Relaxed structures: TaNb2Rh3

In TaNb2Rh3, every Rh atom was replaced by Pd, Pt or Au. Each began in the structure of TaNb2Rh3, and the atoms and the lattice relaxed within its symmetry.

TaNb2Rh3 (P4/mmm), relaxed in SG4 (VASP):
{"group": "P4/mmm", "cell": {"a": 2.833, "c": 11.471}, "sites": [["Nb", "2g", 0, 0, 0.3335], ["Rh", "1d", 0.5, 0.5, 0.5], ["Rh", "2h", 0.5, 0.5, 0.1654], ["Ta", "1a", 0, 0, 0]]}

TaNb2Pd3 (P4/mmm), relaxed in SG4 (VASP):
{"group": "P4/mmm", "cell": {"a": 2.784, "c": 12.193}, "sites": [["Nb", "2g", 0, 0, 0.3335], ["Pd", "1d", 0.5, 0.5, 0.5], ["Pd", "2h", 0.5, 0.5, 0.1652], ["Ta", "1a", 0, 0, 0]]}

TaNb2Pd3 (P4/mmm), relaxed in r2SCAN (our DFT code):
{"group": "P4/mmm", "cell": {"a": 2.801, "c": 12.312}, "sites": [["Nb", "2g", 0, 0, 0.3333], ["Pd", "1d", 0.5, 0.5, 0.5], ["Pd", "2h", 0.5, 0.5, 0.1644], ["Ta", "1a", 0, 0, 0]]}

TaNb2Pt3 (P4/mmm), relaxed in SG4 (VASP):
{"group": "P4/mmm", "cell": {"a": 2.786, "c": 12.228}, "sites": [["Nb", "2g", 0, 0, 0.3336], ["Pt", "1d", 0.5, 0.5, 0.5], ["Pt", "2h", 0.5, 0.5, 0.1657], ["Ta", "1a", 0, 0, 0]]}

TaNb2Pt3 (P4/mmm), relaxed in r2SCAN (our DFT code):
{"group": "P4/mmm", "cell": {"a": 2.804, "c": 12.325}, "sites": [["Nb", "2g", 0, 0, 0.3334], ["Pt", "1d", 0.5, 0.5, 0.5], ["Pt", "2h", 0.5, 0.5, 0.165], ["Ta", "1a", 0, 0, 0]]}

TaNb2Au3 (P4/mmm), relaxed in SG4 (VASP):
{"group": "P4/mmm", "cell": {"a": 2.857, "c": 12.439}, "sites": [["Au", "1d", 0.5, 0.5, 0.5], ["Au", "2h", 0.5, 0.5, 0.1656], ["Nb", "2g", 0, 0, 0.3329], ["Ta", "1a", 0, 0, 0]]}

TaNb2Au3 (P4/mmm), relaxed in r2SCAN (our DFT code):
{"group": "P4/mmm", "cell": {"a": 2.884, "c": 12.518}, "sites": [["Au", "1d", 0.5, 0.5, 0.5], ["Au", "2h", 0.5, 0.5, 0.165], ["Nb", "2g", 0, 0, 0.3327], ["Ta", "1a", 0, 0, 0]]}

TaNb2Au3 (P4/mmm), held on the lattice of TaNb2Rh3, relaxed in PBEsol (our DFT code):
{"group": "P4/mmm", "cell": {"a": 2.833, "c": 11.474}, "sites": [["Au", "1d", 0.5, 0.5, 0.5], ["Au", "2h", 0.5, 0.5, 0.1662], ["Nb", "2g", 0, 0, 0.3334], ["Ta", "1a", 0, 0, 0]]}

TaNb2Au3 (P4/mmm), held on the lattice of TaNb2Rh3, relaxed in SG4 (VASP):
{"group": "P4/mmm", "cell": {"a": 2.833, "c": 11.472}, "sites": [["Au", "1d", 0.5, 0.5, 0.5], ["Au", "2h", 0.5, 0.5, 0.1664], ["Nb", "2g", 0, 0, 0.3335], ["Ta", "1a", 0, 0, 0]]}

TaNb2Au3 (P4/mmm), held on the lattice of TaNb2Rh3, relaxed in r2SCAN (our DFT code):
{"group": "P4/mmm", "cell": {"a": 2.853, "c": 11.52}, "sites": [["Au", "1d", 0.5, 0.5, 0.5], ["Au", "2h", 0.5, 0.5, 0.1659], ["Nb", "2g", 0, 0, 0.3333], ["Ta", "1a", 0, 0, 0]]}
